Relaxed structures: TiNbWAl5

In TiNbWAl5, one W atom in 4 was replaced by Fe, Ta or Re. All runs used one cell of 32 atoms, in which the atoms and the lattice relaxed.

TiNbWAl5 (P4/mmm), relaxed in PBEsol:
{"group": "P4/mmm", "cell": {"a": 3.902, "c": 8.226}, "sites": [["Al", "1a", 0, 0, 0], ["Al", "4i", 0, 0.5, 0.2516], ["Nb", "1b", 0, 0, 0.5], ["Ti", "1c", 0.5, 0.5, 0], ["W", "1d", 0.5, 0.5, 0.5]]}

TiNbWAl5 (P4/mmm), relaxed in r2SCAN+rVV10:
{"group": "P4/mmm", "cell": {"a": 3.912, "c": 8.211}, "sites": [["Al", "1a", 0, 0, 0], ["Al", "4i", 0, 0.5, 0.2506], ["Nb", "1b", 0, 0, 0.5], ["Ti", "1c", 0.5, 0.5, 0], ["W", "1d", 0.5, 0.5, 0.5]]}

TiNbWAl5 (P4/mmm), relaxed in HISS:
{"group": "P4/mmm", "cell": {"a": 3.91, "c": 8.173}, "sites": [["Al", "1a", 0, 0, 0], ["Al", "4i", 0, 0.5, 0.251], ["Nb", "1b", 0, 0, 0.5], ["Ti", "1c", 0.5, 0.5, 0], ["W", "1d", 0.5, 0.5, 0.5]]}

TiNbWAl5 (P4/mmm), relaxed in HSE06:
{"group": "P4/mmm", "cell": {"a": 3.917, "c": 8.21}, "sites": [["Al", "1a", 0, 0, 0], ["Al", "4i", 0, 0.5, 0.2514], ["Nb", "1b", 0, 0, 0.5], ["Ti", "1c", 0.5, 0.5, 0], ["W", "1d", 0.5, 0.5, 0.5]]}

Fe substituting for W in TiNbWAl5 (P4/mmm), 1 in 4, spin-polarized, relaxed in r2SCAN:
{"group": "I4/mmm", "cell": {"a": 7.795, "c": 16.58}, "sites": [["Al", "8f", 0.25, 0.25, 0.25], ["Al", "16n", 0, 0.2476, 0.376], ["Al", "16n", 0, 0.2508, 0.124], ["Fe", "2b", 0, 0, 0.5], ["Nb", "8h", 0.248, 0.248, 0.5], ["Ti", "4d", 0, 0.5, 0.25], ["Ti", "4e", 0, 0, 0.2496], ["W", "2a", 0, 0, 0], ["W", "4c", 0, 0.5, 0]]}

Fe substituting for W in TiNbWAl5 (P4/mmm), 1 in 4, spin-polarized, relaxed in PBEsol:
{"group": "I4/mmm", "cell": {"a": 7.76, "c": 16.54}, "sites": [["Al", "8f", 0.25, 0.25, 0.25], ["Al", "16n", 0, 0.2467, 0.3767], ["Al", "16n", 0, 0.2512, 0.1237], ["Fe", "2b", 0, 0, 0.5], ["Nb", "8h", 0.2477, 0.2477, 0.5], ["Ti", "4d", 0, 0.5, 0.25], ["Ti", "4e", 0, 0, 0.2494], ["W", "2a", 0, 0, 0], ["W", "4c", 0, 0.5, 0]]}

Fe substituting for W in TiNbWAl5 (P4/mmm), 1 in 4, spin-polarized, relaxed in r2SCAN+rVV10:
{"group": "I4/mmm", "cell": {"a": 7.781, "c": 16.549}, "sites": [["Al", "8f", 0.25, 0.25, 0.25], ["Al", "16n", 0, 0.2475, 0.376], ["Al", "16n", 0, 0.2508, 0.1241], ["Fe", "2b", 0, 0, 0.5], ["Nb", "8h", 0.2479, 0.2479, 0.5], ["Ti", "4d", 0, 0.5, 0.25], ["Ti", "4e", 0, 0, 0.2495], ["W", "2a", 0, 0, 0], ["W", "4c", 0, 0.5, 0]]}

Fe substituting for W in TiNbWAl5 (P4/mmm), 1 in 4, spin-polarized, relaxed in HISS:
{"group": "I4/mmm", "cell": {"a": 7.78, "c": 16.544}, "sites": [["Al", "8f", 0.25, 0.25, 0.25], ["Al", "16n", 0, 0.2486, 0.3759], ["Al", "16n", 0, 0.2506, 0.1234], ["Fe", "2b", 0, 0, 0.5], ["Nb", "8h", 0.2483, 0.2483, 0.5], ["Ti", "4d", 0, 0.5, 0.25], ["Ti", "4e", 0, 0, 0.2496], ["W", "2a", 0, 0, 0], ["W", "4c", 0, 0.5, 0]]}

Fe substituting for W in TiNbWAl5 (P4/mmm), 1 in 4, spin-polarized, relaxed in HSE06:
{"group": "I4/mmm", "cell": {"a": 7.789, "c": 16.602}, "sites": [["Al", "8f", 0.25, 0.25, 0.25], ["Al", "16n", 0, 0.2486, 0.3761], ["Al", "16n", 0, 0.2504, 0.1236], ["Fe", "2b", 0, 0, 0.5], ["Nb", "8h", 0.2485, 0.2485, 0.5], ["Ti", "4d", 0, 0.5, 0.25], ["Ti", "4e", 0, 0, 0.2501], ["W", "2a", 0, 0, 0], ["W", "4c", 0, 0.5, 0]]}

Ta substituting for W in TiNbWAl5 (P4/mmm), 1 in 4, relaxed in r2SCAN:
{"group": "I4/mmm", "cell": {"a": 7.85, "c": 16.492}, "sites": [["Al", "8f", 0.25, 0.25, 0.25], ["Al", "16n", 0, 0.2484, 0.1253], ["Al", "16n", 0, 0.2527, 0.3755], ["Nb", "8h", 0.2464, 0.2464, 0], ["Ta", "2b", 0, 0, 0.5], ["Ti", "4d", 0, 0.5, 0.25], ["Ti", "4e", 0, 0, 0.2525], ["W", "2a", 0, 0, 0], ["W", "4c", 0, 0.5, 0]]}

Ta substituting for W in TiNbWAl5 (P4/mmm), 1 in 4, relaxed in PBEsol:
{"group": "I4/mmm", "cell": {"a": 7.814, "c": 16.485}, "sites": [["Al", "8f", 0.25, 0.25, 0.25], ["Al", "16n", 0, 0.2486, 0.125], ["Al", "16n", 0, 0.2528, 0.3758], ["Nb", "8h", 0.2464, 0.2464, 0], ["Ta", "2b", 0, 0, 0.5], ["Ti", "4d", 0, 0.5, 0.25], ["Ti", "4e", 0, 0, 0.2526], ["W", "2a", 0, 0, 0], ["W", "4c", 0, 0.5, 0]]}

Ta substituting for W in TiNbWAl5 (P4/mmm), 1 in 4, relaxed in r2SCAN+rVV10:
{"group": "I4/mmm", "cell": {"a": 7.836, "c": 16.463}, "sites": [["Al", "8f", 0.25, 0.25, 0.25], ["Al", "16n", 0, 0.2485, 0.1253], ["Al", "16n", 0, 0.2527, 0.3754], ["Nb", "8h", 0.2464, 0.2464, 0], ["Ta", "2b", 0, 0, 0.5], ["Ti", "4d", 0, 0.5, 0.25], ["Ti", "4e", 0, 0, 0.2525], ["W", "2a", 0, 0, 0], ["W", "4c", 0, 0.5, 0]]}

Ta substituting for W in TiNbWAl5 (P4/mmm), 1 in 4, relaxed in HISS:
{"group": "I4/mmm", "cell": {"a": 7.832, "c": 16.402}, "sites": [["Al", "8f", 0.25, 0.25, 0.25], ["Al", "16n", 0, 0.2484, 0.1249], ["Al", "16n", 0, 0.2526, 0.3758], ["Nb", "8h", 0.2464, 0.2464, 0], ["Ta", "2b", 0, 0, 0.5], ["Ti", "4d", 0, 0.5, 0.25], ["Ti", "4e", 0, 0, 0.2525], ["W", "2a", 0, 0, 0], ["W", "4c", 0, 0.5, 0]]}

Ta substituting for W in TiNbWAl5 (P4/mmm), 1 in 4, relaxed in HSE06:
{"group": "I4/mmm", "cell": {"a": 7.85, "c": 16.462}, "sites": [["Al", "8f", 0.25, 0.25, 0.25], ["Al", "16n", 0, 0.2482, 0.1248], ["Al", "16n", 0, 0.2527, 0.376], ["Nb", "8h", 0.2461, 0.2461, 0], ["Ta", "2b", 0, 0, 0.5], ["Ti", "4d", 0, 0.5, 0.25], ["Ti", "4e", 0, 0, 0.2528], ["W", "2a", 0, 0, 0], ["W", "4c", 0, 0.5, 0]]}

Re substituting for W in TiNbWAl5 (P4/mmm), 1 in 4, relaxed in r2SCAN:
{"group": "I4/mmm", "cell": {"a": 7.819, "c": 16.487}, "sites": [["Al", "8f", 0.25, 0.25, 0.25], ["Al", "16n", 0, 0.2464, 0.3751], ["Al", "16n", 0, 0.2519, 0.124], ["Nb", "8h", 0.2471, 0.2471, 0.5], ["Re", "2b", 0, 0, 0.5], ["Ti", "4d", 0, 0.5, 0.25], ["Ti", "4e", 0, 0, 0.2469], ["W", "2a", 0, 0, 0], ["W", "4c", 0, 0.5, 0]]}

Re substituting for W in TiNbWAl5 (P4/mmm), 1 in 4, relaxed in PBEsol:
{"group": "I4/mmm", "cell": {"a": 7.79, "c": 16.466}, "sites": [["Al", "8f", 0.25, 0.25, 0.25], ["Al", "16n", 0, 0.2467, 0.3756], ["Al", "16n", 0, 0.2515, 0.1237], ["Nb", "8h", 0.2472, 0.2472, 0.5], ["Re", "2b", 0, 0, 0.5], ["Ti", "4d", 0, 0.5, 0.25], ["Ti", "4e", 0, 0, 0.2474], ["W", "2a", 0, 0, 0], ["W", "4c", 0, 0.5, 0]]}

Re substituting for W in TiNbWAl5 (P4/mmm), 1 in 4, relaxed in r2SCAN+rVV10:
{"group": "I4/mmm", "cell": {"a": 7.806, "c": 16.455}, "sites": [["Al", "8f", 0.25, 0.25, 0.25], ["Al", "16n", 0, 0.2464, 0.375], ["Al", "16n", 0, 0.2519, 0.124], ["Nb", "8h", 0.2471, 0.2471, 0.5], ["Re", "2b", 0, 0, 0.5], ["Ti", "4d", 0, 0.5, 0.25], ["Ti", "4e", 0, 0, 0.2469], ["W", "2a", 0, 0, 0], ["W", "4c", 0, 0.5, 0]]}

Re substituting for W in TiNbWAl5 (P4/mmm), 1 in 4, relaxed in HISS:
{"group": "I4/mmm", "cell": {"a": 7.79, "c": 16.419}, "sites": [["Al", "8f", 0.25, 0.25, 0.25], ["Al", "16n", 0, 0.2452, 0.3749], ["Al", "16n", 0, 0.2527, 0.1236], ["Nb", "8h", 0.2464, 0.2464, 0.5], ["Re", "2b", 0, 0, 0.5], ["Ti", "4d", 0, 0.5, 0.25], ["Ti", "4e", 0, 0, 0.2457], ["W", "2a", 0, 0, 0], ["W", "4c", 0, 0.5, 0]]}

Re substituting for W in TiNbWAl5 (P4/mmm), 1 in 4, relaxed in HSE06:
{"group": "I4/mmm", "cell": {"a": 7.806, "c": 16.49}, "sites": [["Al", "8f", 0.25, 0.25, 0.25], ["Al", "16n", 0, 0.2454, 0.3752], ["Al", "16n", 0, 0.2525, 0.1234], ["Nb", "8h", 0.2465, 0.2465, 0.5], ["Re", "2b", 0, 0, 0.5], ["Ti", "4d", 0, 0.5, 0.25], ["Ti", "4e", 0, 0, 0.246], ["W", "2a", 0, 0, 0], ["W", "4c", 0, 0.5, 0]]}
